Relaxed structures: InAl3As2Sb2

The amount of Si in InAl3As2Sb2 was varied, by putting it in place of one As atom in cells of 32 and 16 atoms. In each cell the atoms and the lattice relaxed.

Si substituting for As in InAl3As2Sb2 (Cmm2), 12.5% Si, relaxed in r2SCAN (our DFT code):
32
Lattice="0.0008 8.477 6.0358 0.0008 -8.477 6.0358 8.5453 0 -6.0347" pbc="T T T"
Sb 4.285 2.196 -1.445
Al 6.417 -6.347 0.105
Al 2.137 -2.124 0.119
Al 6.417 -2.13 0.105
Al 2.141 2.128 0.11
Al 6.421 2.134 0.146
Al 6.421 6.343 0.146
Si 6.306 4.239 1.437
As 6.495 -8.461 1.453
As 2.214 -4.239 1.478
As 6.328 -4.239 1.46
As 2.06 0.003 1.454
As 6.495 -0.016 1.453
As 2.198 4.239 1.468
In 8.463 4.239 2.839
Al 4.275 -4.239 2.894
In 8.533 -4.239 2.933
Al 0.004 -0.008 2.886
In 4.279 0.008 2.917
Al 4.293 4.239 2.857
Sb 0.011 -6.417 4.576
Sb 4.286 -2.196 4.591
Sb 0.011 -2.06 4.576
Sb 0.001 2.025 4.591
Sb 4.271 2.211 4.591
Sb 4.271 6.266 4.591
Al 2.142 -2.128 6.146
Al 2.138 2.124 6.155
As 2.061 -0.003 7.49
Al 0.005 0.008 8.921
In 4.279 -0.008 8.953
Sb 0.002 -2.025 10.627

Si substituting for As in InAl3As2Sb2 (Cmm2), 12.5% Si, relaxed in PBEsol (VASP):
32
Lattice="0.0003 8.464 6.0253 0.0003 -8.464 6.0253 8.5283 0 -6.0249" pbc="T T T"
Sb 8.527 2.019 -1.443
Sb 4.28 2.192 -1.445
Al 6.405 -6.338 0.104
Al 2.133 -2.122 0.121
Al 6.405 -2.126 0.104
Al 2.139 2.126 0.111
Al 6.408 2.133 0.149
Al 6.408 6.331 0.149
Si 6.297 4.232 1.433
As 6.474 -8.449 1.45
As 2.2 -4.232 1.48
As 6.321 -4.232 1.458
As 2.062 0.003 1.452
As 6.474 -0.015 1.45
As 2.186 4.232 1.471
Al 4.287 4.232 2.844
In 8.441 4.232 2.837
Al 4.266 -4.232 2.884
In 8.514 -4.232 2.935
Al 0.004 -0.009 2.874
In 4.269 0.009 2.917
Sb 0.012 -6.405 4.564
Sb 4.28 -2.192 4.58
Sb 0.012 -2.059 4.564
Sb 8.528 -2.019 4.582
Sb 4.261 2.211 4.579
Sb 4.261 6.253 4.579
Al 2.139 -2.126 6.137
Al 2.133 2.122 6.146
As 2.062 -0.003 7.477
Al 0.004 0.009 8.899
In 4.269 -0.009 8.943

Si substituting for As in InAl3As2Sb2 (Cmm2), 25% Si, relaxed in r2SCAN (our DFT code):
16
Lattice="0 8.482 0 -4.2707 4.241 6.0404 4.2655 4.241 6.0367" pbc="T T T"
In -0.094 4.241 2.832
Al 0.012 8.482 2.91
Sb 0.021 6.41 4.585
Sb 0.021 10.554 4.585
Al -2.129 6.365 6.149
Al -2.129 10.599 6.149
Al 2.148 6.37 6.192
Al 2.148 10.594 6.192
As -2.077 8.482 7.505
Si 2.011 8.482 7.458
As -2.204 12.723 7.503
As 2.225 12.723 7.506
Al 0.008 8.482 8.892
In 0.008 12.723 8.979
Sb -0.008 10.499 10.628
Sb -0.008 14.947 10.628

Si substituting for As in InAl3As2Sb2 (Cmm2), 25% Si, relaxed in PBEsol (VASP):
16
Lattice="0 8.4648 0 -4.2612 4.2324 6.0277 4.2567 4.2324 6.0245" pbc="T T T"
In -0.099 4.232 2.825
Al 0.012 8.465 2.902
Sb 0.026 6.391 4.572
Sb 0.026 10.538 4.572
Al -2.122 6.352 6.136
Al -2.122 10.577 6.136
Al 2.145 6.358 6.183
Al 2.145 10.572 6.183
Si 2.01 8.465 7.442
As -2.082 8.465 7.493
As -2.193 12.697 7.489
As 2.213 12.697 7.496
Al 0.009 8.465 8.863
In 0.007 12.697 8.969
Sb -0.009 10.473 10.604
Sb -0.009 14.922 10.604
